Computed properties of IrCuAl2 (P63mc)

The starting structure is that of IrAl3 (P6_3/mmc), with 1/3 of the Al replaced by Cu in one ordered arrangement.

How was it computed?
VASP relaxed the cell in PBEsol, with PBE PAW potentials (Al, Cu, Ir), a 500 eV cutoff, Gaussian smearing of 0.1 eV. A copy was also relaxed with the machine-learned potential PET-OMat-S.

Computing times, on virtual CPUs of a shared server
Method | k-points | One run
PBEsol (VASP) | 10×10×5 | 90 s on 1 CPU
PET-OMat-S | n/a | under 1 s on 1 CPU
One run is the wall time to compute the 8-atom cell from scratch, at fixed geometry with those k-points, plus any analysis of its bands, orbitals and charges, which differs between methods.

The density of states is a broadened average over interpolated bands, and can be 20% or more from the value at the Fermi level itself.

Where are the atoms?
The crystal is hexagonal (P63mc). Its primitive cell in extended XYZ format, in Å:
8
Lattice="4.1514 0 0 -2.0757 3.5952 0 0 0 7.7377" pbc="T T T"
Al 0 0 2.246
Al 0 0 6.115
Al 0 2.397 4.388
Al 2.076 1.198 0.52
Cu 2.076 1.198 3.146
Cu 0 2.397 7.015
Ir 0 2.397 1.826
Ir 2.076 1.198 5.695

What does the calculation predict?
Formation energy (eV/atom): PBEsol gives −0.526, PET-OMat-S gives −0.535
Volume per atom (Å³): PBEsol gives 14.44, PET-OMat-S gives 14.83
Bulk modulus (GPa): PET-OMat-S gives 143
Density of states at E_F (states/eV per atom): PBEsol gives 0.41
Highest phonon at Γ (cm⁻¹): PBEsol gives 387, PET-OMat-S gives 380

It has no band gap in PBEsol.

What is known of its stability?
At 0 K, PBEsol finds no imaginary vibration at the zone centre.